Relaxed structures: Ba2ZrNbO6

One point defect at a time was put into Ba2ZrNbO6: O vacancy; Ba vacancy; Zr-on-Ba antisite. The perfect cell has 30 atoms. Its lattice was held, and the atoms relaxed.

A neutral O vacancy in Ba2ZrNbO6 (Fm-3m), 30-atom cell, relaxed in PBE (VASP):
29
Lattice="2.9504 4.1725 -2.9504 -2.9504 4.1725 2.9504 8.8513 -4.1725 8.8513" pbc="T T T"
O 2.942 2.038 0.015
Ba -0.001 2.086 0.023
Zr 2.949 4.173 0.023
Ba -0.001 6.259 0.023
O 1.5 0 1.456
O 1.433 4.173 1.524
O 4.446 4.173 1.52
Zr 5.91 0 2.983
O -0.009 2.134 2.965
Ba 2.955 2.086 2.979
O 5.902 2.126 2.976
Nb 0.025 4.173 2.999
Nb 5.887 4.173 2.961
Ba 2.955 6.259 2.979
O 1.452 4.173 4.426
O 4.456 4.173 4.423
O 4.399 0 4.479
O 7.416 0 4.49
Ba 5.896 -2.086 5.92
Nb 8.854 0 5.927
O 2.952 2.046 5.926
Ba 5.896 2.086 5.92
O 8.859 2.054 5.932
O 4.407 0 7.381
O 7.406 0 7.384
O 10.293 0 7.367
O 7.36 4.173 7.43
Zr 5.866 0 8.84
O 5.908 2.119 8.882

A neutral Ba vacancy in Ba2ZrNbO6 (Fm-3m), 30-atom cell, relaxed in PBE (VASP):
{"group": "I-4m2", "cell": {"a": 5.901, "c": 25.035}, "sites": [["Ba", "2a", 0, 0, 0], ["Ba", "4e", 0, 0, 0.1654], ["Ba", "4e", 0, 0, 0.3375], ["Nb", "2c", 0, 0.5, 0.25], ["Nb", "4f", 0, 0.5, 0.581], ["O", "4f", 0, 0.5, 0.1689], ["O", "4f", 0, 0.5, 0.5029], ["O", "4f", 0, 0.5, 0.6656], ["O", "8h", 0.2438, 0.2562, 0.25], ["O", "16j", 0.2381, 0.2503, 0.9142], ["Zr", "2d", 0, 0.5, 0.75], ["Zr", "4f", 0, 0.5, 0.0805]]}

A neutral Zr-on-Ba antisite in Ba2ZrNbO6 (Fm-3m), 30-atom cell, relaxed in PBE (VASP):
30
Lattice="2.9504 4.1725 -2.9504 -2.9504 4.1725 2.9504 8.8513 -4.1725 8.8513" pbc="T T T"
O 1.483 4.184 -1.459
Zr 3.057 4.184 -0.074
O 2.784 2.08 0.348
O 1.524 -0.354 1.427
O -1.375 4.142 1.478
O 1.582 4.529 1.507
O 4.313 4.029 1.635
O 0.489 2.11 2.716
Zr 2.473 3.076 2.784
O 6.041 2.054 2.946
Zr 5.874 -0.041 3.039
Nb 5.856 4.104 3.012
Nb 0.034 4.212 2.972
Ba 3.013 6.425 3.078
O 4.235 3.875 4.3
O 7.441 -0.064 4.439
O 1.502 4.08 4.447
O 4.386 0.031 4.562
Nb 8.859 -0.032 5.913
Ba 5.835 2.035 5.907
O 8.847 2.014 5.921
Ba 5.906 -2.113 5.964
O 2.809 1.964 6.095
O 7.373 -0.043 7.33
O 4.301 -0.039 7.44
O 7.39 4.145 7.456
Ba 8.852 -2.106 8.787
Ba 8.815 2.053 8.793
Zr 5.9 -0.039 8.872
O 5.932 2.091 8.878
